Relaxed structures: CoZnSi2As2

In CoZnSi2As2, every Zn atom was replaced by Cu, Cd or Au. Each began in the structure of CoZnSi2As2, and the atoms and the lattice relaxed within its symmetry.

CoAuSi2As2 (R3m), held on the lattice of CoZnSi2As2, relaxed in PBEsol (VASP):
{"group": "R3m", "cell": {"a": 3.889, "c": 21.94}, "sites": [["As", "3a", 0, 0, 0.3693], ["As", "3a", 0, 0, 0.893], ["Au", "3a", 0, 0, 0.4969], ["Co", "3a", 0, 0, 0.0007], ["Si", "3a", 0, 0, 0.1095], ["Si", "3a", 0, 0, 0.6306]]}
